Crystal record: Hf4Ni4AlSn (P4/m)

This crystal was derived from Hf2Ni2Sn (P4/mbm) by replacing 50% of the Sn by Al in an ordered pattern.

The geometry is from PBE (VASP, 450 eV cutoff) under symmetry constraints. Values from the machine-learned potential MACE-MPA-0 follow a separate relaxation.

Computing times, on virtual CPUs of a shared server
Method | k-points | One run
PBE (VASP) | 5×5×10 | 3.3 min on 2 CPUs
r2SCAN (VASP) | 5×5×10 | 9.5 min on 4 CPUs
MACE-MPA-0 | n/a | under 1 s on 1 CPU
One run is the wall time to compute the 10-atom cell from scratch, at fixed geometry with those k-points, plus any analysis of its bands, orbitals and charges, which differs between methods.

The density of states is a broadened average over interpolated bands, and can be 20% or more from the value at the Fermi level itself. The properties listed below are for a state with no moment on Ni.

The crystal is tetragonal (P4/m). Its primitive cell in extended XYZ format, in Å:
10
Lattice="0 7.0293 0 0 0 7.0293 3.3472 0 0" pbc="T T T"
Ni 0 4.389 6.117
Ni 0 0.912 4.389
Ni 0 6.117 2.64
Ni 0 2.64 0.912
Al 0 3.515 3.515
Sn 0 0 0
Hf 1.674 4.639 1.243
Hf 1.674 2.39 5.786
Hf 1.674 5.786 4.639
Hf 1.674 1.243 2.39

Formation energy (eV/atom): PBE gives −0.584, MACE-MPA-0 gives −0.576
Volume per atom (Å³): PBE gives 16.54, MACE-MPA-0 gives 16.49
Bulk modulus (GPa): MACE-MPA-0 gives 142
Density of states within 0.4 eV of E_F (states/eV per atom): PBE gives 0.55

It has no band gap in PBE, and the states at the Fermi level are mainly Hf d and Ni d.

At 0 K, MACE-MPA-0 finds it unstable, with imaginary vibration in a supercell of 40 atoms (down to 60i cm⁻¹).